Relaxed structures: YScTl2Te4

One point defect at a time was put into YScTl2Te4: Y vacancy; Tl-on-Y antisite; Te vacancy (next to 1 Sc, 3 Tl and 2 Y). The perfect cell has 32 atoms. Its lattice was held, and the atoms relaxed.

YScTl2Te4 (P2/m), relaxed in r2SCAN (VASP):
{"group": "P2/m", "cell": {"a": 7.555, "b": 4.361, "c": 8.508, "beta": 107.18}, "sites": [["Sc", "1g", 0.5, 0, 0.5], ["Te", "2m", 0.247, 0, 0.7106], ["Te", "2n", 0.2749, 0.5, 0.2949], ["Tl", "1a", 0, 0, 0], ["Tl", "1e", 0.5, 0.5, 0], ["Y", "1f", 0, 0.5, 0.5]]}

A neutral Y vacancy in YScTl2Te4 (P2/m), 32-atom cell, relaxed in r2SCAN (VASP):
{"group": "C2/m", "cell": {"a": 15.11, "b": 17.444, "c": 9.565, "beta": 121.81}, "sites": [["Sc", "8j", 0.2499, 0.3749, 0.4987], ["Te", "4i", 0.2398, 0, 0.7074], ["Te", "4i", 0.2468, 0.5, 0.7058], ["Te", "8j", 0.0174, 0.126, 0.2892], ["Te", "8j", 0.0228, 0.3788, 0.2977], ["Te", "8j", 0.2402, 0.2506, 0.7059], ["Tl", "2a", 0, 0, 0], ["Tl", "2b", 0, 0.5, 0], ["Tl", "4g", 0, 0.2625, 0], ["Tl", "8j", 0.2407, 0.3777, 0.9793], ["Y", "2c", 0, 0, 0.5], ["Y", "4h", 0, 0.2531, 0.5]]}

A neutral Y vacancy in YScTl2Te4 (P2/m), 32-atom cell, relaxed in PBEsol (VASP):
{"group": "C2/m", "cell": {"a": 14.798, "b": 17.1, "c": 9.371, "beta": 121.77}, "sites": [["Sc", "8j", 0.2494, 0.1251, 0.4996], ["Te", "4i", 0.2417, 0, 0.7119], ["Te", "4i", 0.2432, 0.5, 0.7047], ["Te", "8j", 0.0153, 0.1263, 0.283], ["Te", "8j", 0.0213, 0.3819, 0.298], ["Te", "8j", 0.2422, 0.2501, 0.7109], ["Tl", "2a", 0, 0, 0], ["Tl", "2b", 0, 0.5, 0], ["Tl", "4g", 0, 0.264, 0], ["Tl", "8j", 0.2418, 0.3779, 0.981], ["Y", "2c", 0, 0, 0.5], ["Y", "4h", 0, 0.253, 0.5]]}

A neutral Tl-on-Y antisite in YScTl2Te4 (P2/m), 32-atom cell, relaxed in r2SCAN (VASP):
{"group": "C2/m", "cell": {"a": 15.11, "b": 17.444, "c": 9.565, "beta": 121.81}, "sites": [["Sc", "8j", 0.2492, 0.1259, 0.5018], ["Te", "4i", 0.2401, 0, 0.7062], ["Te", "4i", 0.243, 0.5, 0.705], ["Te", "8j", 0.018, 0.1246, 0.2891], ["Te", "8j", 0.0202, 0.3717, 0.2865], ["Te", "8j", 0.2399, 0.2506, 0.7062], ["Tl", "2a", 0, 0, 0], ["Tl", "2b", 0, 0.5, 0], ["Tl", "2d", 0, 0.5, 0.5], ["Tl", "4g", 0, 0.2522, 0], ["Tl", "8j", 0.247, 0.3759, 0.9941], ["Y", "2c", 0, 0, 0.5], ["Y", "4h", 0, 0.2498, 0.5]]}

A neutral Tl-on-Y antisite in YScTl2Te4 (P2/m), 32-atom cell, relaxed in PBEsol (VASP):
{"group": "C2/m", "cell": {"a": 14.798, "b": 17.1, "c": 9.371, "beta": 121.77}, "sites": [["Sc", "8j", 0.2494, 0.1262, 0.5024], ["Te", "4i", 0.2421, 0, 0.711], ["Te", "4i", 0.2456, 0.5, 0.7092], ["Te", "8j", 0.0162, 0.1245, 0.2847], ["Te", "8j", 0.0197, 0.3705, 0.2802], ["Te", "8j", 0.2418, 0.2511, 0.7118], ["Tl", "2a", 0, 0, 0], ["Tl", "2b", 0, 0.5, 0], ["Tl", "2d", 0, 0.5, 0.5], ["Tl", "4g", 0, 0.2491, 0], ["Tl", "8j", 0.2461, 0.3761, 0.9936], ["Y", "2c", 0, 0, 0.5], ["Y", "4h", 0, 0.2504, 0.5]]}

A neutral Te vacancy (next to 1 Sc, 3 Tl and 2 Y) in YScTl2Te4 (P2/m), 32-atom cell, relaxed in r2SCAN (VASP):
31
Lattice="5.0428 0 8.1279 -7.5548 8.7222 0.0013 -7.5548 -8.7222 0.0013" pbc="T T T"
Tl -11.335 -2.197 0.041
Tl -0.022 0 0.043
Tl -11.335 2.197 0.041
Tl -7.581 -4.383 0.088
Tl -7.581 4.383 0.088
Te -10.034 0 2.327
Te -2.611 -4.342 2.381
Te -6.201 -2.197 2.44
Te -2.576 0 2.424
Te -6.201 2.197 2.44
Te -2.611 4.342 2.381
Te -6.232 -6.591 2.496
Te -6.232 6.591 2.496
Y -1.317 -2.229 4.048
Sc -12.374 0 3.962
Y -1.317 2.229 4.048
Sc -5.043 -4.367 4.103
Y -8.782 -2.198 4.095
Sc -5.037 0 4.096
Y -8.782 2.198 4.095
Sc -5.043 4.367 4.103
Te -3.866 -6.579 5.758
Te -7.478 -4.41 5.826
Te -3.833 -2.174 5.791
Te -7.473 0 5.818
Te -3.833 2.174 5.791
Te -7.478 4.41 5.826
Te -3.866 6.579 5.758
Tl 1.048 -1.801 7.774
Tl -2.218 0 7.793
Tl 1.048 1.801 7.774

A neutral Te vacancy (next to 1 Sc, 3 Tl and 2 Y) in YScTl2Te4 (P2/m), 32-atom cell, relaxed in PBEsol (VASP):
31
Lattice="4.9373 0 7.9654 -7.3988 8.5501 0.0026 -7.3988 -8.5501 0.0026" pbc="T T T"
Tl -11.109 -2.152 0.046
Tl -0.017 0 0.036
Tl -11.109 2.152 0.046
Tl -7.42 -4.304 0.078
Tl -7.42 4.304 0.078
Te -9.813 0 2.231
Te -2.564 -4.226 2.285
Te -6.073 -2.149 2.346
Te -2.527 0 2.329
Te -6.073 2.149 2.346
Te -2.564 4.226 2.285
Te -6.097 -6.459 2.405
Te -6.097 6.459 2.405
Sc -12.112 0 3.882
Sc -4.938 -4.278 4.023
Y -8.607 -2.165 4.009
Y -1.283 -2.175 3.98
Sc -4.934 0 4.016
Y -8.607 2.165 4.009
Y -1.283 2.175 3.98
Sc -4.938 4.278 4.023
Te -3.794 -6.446 5.679
Te -3.761 -2.128 5.716
Te -7.323 0 5.734
Te -3.761 2.128 5.716
Te -3.794 6.446 5.679
Te -7.319 -4.32 5.752
Te -7.319 4.32 5.752
Tl 1.023 -1.761 7.657
Tl -2.175 0 7.684
Tl 1.023 1.761 7.657
